FeCoPt2 (Cmmm)

The starting structure is that of CoPt (P4/mmm), with 1/2 of the Co replaced by Fe in one ordered arrangement.

The geometry is from PBEsol (GPAW, 650 eV cutoff) under symmetry constraints. Single-point runs followed with r2SCAN (Quantum ESPRESSO) and all-electron LDA (FLEUR). Values from the machine-learned potential PET-OMat-S follow a separate relaxation.

Computing times, on virtual CPUs of a shared server
Method | k-points | One run
PBEsol (GPAW) | 9×9×14 | 3 min on 8 CPUs
LDA (FLEUR) | 9×9×14 | not given
r2SCAN (Quantum ESPRESSO) | 9×9×14 | not given
PET-OMat-S | n/a | under 1 s on 1 CPU
One run is the wall time to compute the 4-atom cell from scratch, at fixed geometry with those k-points, plus any analysis of its bands, orbitals and charges, which differs between methods.

The density of states is a broadened average over interpolated bands, and can be 20% or more from the value at the Fermi level itself. The Fermi velocity is from interpolated bands, which at times puts it 10 to 20% too low. Bulk FeCoPt2 was computed with parallel spins. At its relaxed geometry under PBEsol, the lower of two antiparallel starts ends within 15 meV per magnetic atom, so the true order is left open.

data_FeCoPt2
_symmetry_space_group_name_H-M 'Cmmm'
_symmetry_Int_Tables_number 65
_cell_length_a 5.347
_cell_length_b 7.413
_cell_length_c 2.677
_cell_angle_alpha 90
_cell_angle_beta 90
_cell_angle_gamma 90
loop_
_atom_site_label
_atom_site_fract_x
_atom_site_fract_y
_atom_site_fract_z
Fe1 0 0 0
Co1 0 0.5 0
Pt1 0.25 0.25 0.5

Property | Method and value
Formation energy (eV/atom) | PBEsol gives −0.136, PET-OMat-S gives −0.174
Spin moment per atom (μB) | PBEsol gives 1.38, r2SCAN gives 1.55, LDA gives 1.32
Volume per atom (Å³) | PBEsol gives 13.27, PET-OMat-S gives 13.16
Bulk modulus (GPa) | PET-OMat-S gives 86
Density of states at E_F (states/eV per atom) | PBEsol gives 0.94, r2SCAN gives 0.57, LDA gives 1.05
Mean Fermi velocity (10⁵ m/s) | PBEsol gives 3.3, r2SCAN gives 4.7, LDA gives 3.1

It has no band gap in PBEsol, and the states at the Fermi level are mainly Co d, Fe d and Pt d. The force field EAM disagrees on the bulk modulus, giving 224 GPa.

At 0 K, PET-OMat-S finds no imaginary vibration in a supercell of 64 atoms.